Relaxed structures: InAl4NP4

In InAl4NP4, every P atom was replaced by As or Sb. Each began in the structure of InAl4NP4, and the atoms and the lattice relaxed within its symmetry.

InAl4NP4 (R3m), unstable to distortion according to a learned potential, relaxed in PBEsol (VASP):
{"group": "R3m", "cell": {"a": 3.777, "c": 46.692}, "sites": [["Al", "3a", 0, 0, 0.2075], ["Al", "3a", 0, 0, 0.5913], ["Al", "3a", 0, 0, 0.8061], ["Al", "3a", 0, 0, 0.9938], ["In", "3a", 0, 0, 0.3989], ["N", "3a", 0, 0, 0.5509], ["P", "3a", 0, 0, 0.1572], ["P", "3a", 0, 0, 0.345], ["P", "3a", 0, 0, 0.7559], ["P", "3a", 0, 0, 0.9433]]}

InAl4NAs4 (R3m), unstable to distortion according to a learned potential, relaxed in PBEsol (VASP):
{"group": "R3m", "cell": {"a": 3.901, "c": 48.254}, "sites": [["Al", "3a", 0, 0, 0.2088], ["Al", "3a", 0, 0, 0.59], ["Al", "3a", 0, 0, 0.8068], ["Al", "3a", 0, 0, 0.9932], ["As", "3a", 0, 0, 0.1581], ["As", "3a", 0, 0, 0.3448], ["As", "3a", 0, 0, 0.7562], ["As", "3a", 0, 0, 0.9426], ["In", "3a", 0, 0, 0.3986], ["N", "3a", 0, 0, 0.5511]]}

InAl4NSb4 (R3m), unstable to distortion according to a learned potential, relaxed in PBEsol (VASP):
{"group": "R3m", "cell": {"a": 4.186, "c": 51.89}, "sites": [["Al", "3a", 0, 0, 0.2112], ["Al", "3a", 0, 0, 0.5872], ["Al", "3a", 0, 0, 0.8076], ["Al", "3a", 0, 0, 0.9922], ["In", "3a", 0, 0, 0.3983], ["N", "3a", 0, 0, 0.5513], ["Sb", "3a", 0, 0, 0.1597], ["Sb", "3a", 0, 0, 0.3449], ["Sb", "3a", 0, 0, 0.7563], ["Sb", "3a", 0, 0, 0.9413]]}

InAl4NAs4 (R3m), held on the lattice of InAl4NP4, relaxed in r2SCAN (VASP):
{"group": "R3m", "cell": {"a": 3.784, "c": 46.686}, "sites": [["Al", "3a", 0, 0, 0.0068], ["Al", "3a", 0, 0, 0.1931], ["Al", "3a", 0, 0, 0.4099], ["Al", "3a", 0, 0, 0.7914], ["As", "3a", 0, 0, 0.0574], ["As", "3a", 0, 0, 0.2434], ["As", "3a", 0, 0, 0.6554], ["As", "3a", 0, 0, 0.8418], ["In", "3a", 0, 0, 0.6015], ["N", "3a", 0, 0, 0.4494]]}

InAl4NAs4 (R3m), held on the lattice of InAl4NP4, relaxed in PBEsol (VASP):
{"group": "R3m", "cell": {"a": 3.777, "c": 46.699}, "sites": [["Al", "3a", 0, 0, 0.007], ["Al", "3a", 0, 0, 0.1928], ["Al", "3a", 0, 0, 0.4103], ["Al", "3a", 0, 0, 0.7908], ["As", "3a", 0, 0, 0.0575], ["As", "3a", 0, 0, 0.2433], ["As", "3a", 0, 0, 0.6553], ["As", "3a", 0, 0, 0.8414], ["In", "3a", 0, 0, 0.6017], ["N", "3a", 0, 0, 0.4499]]}
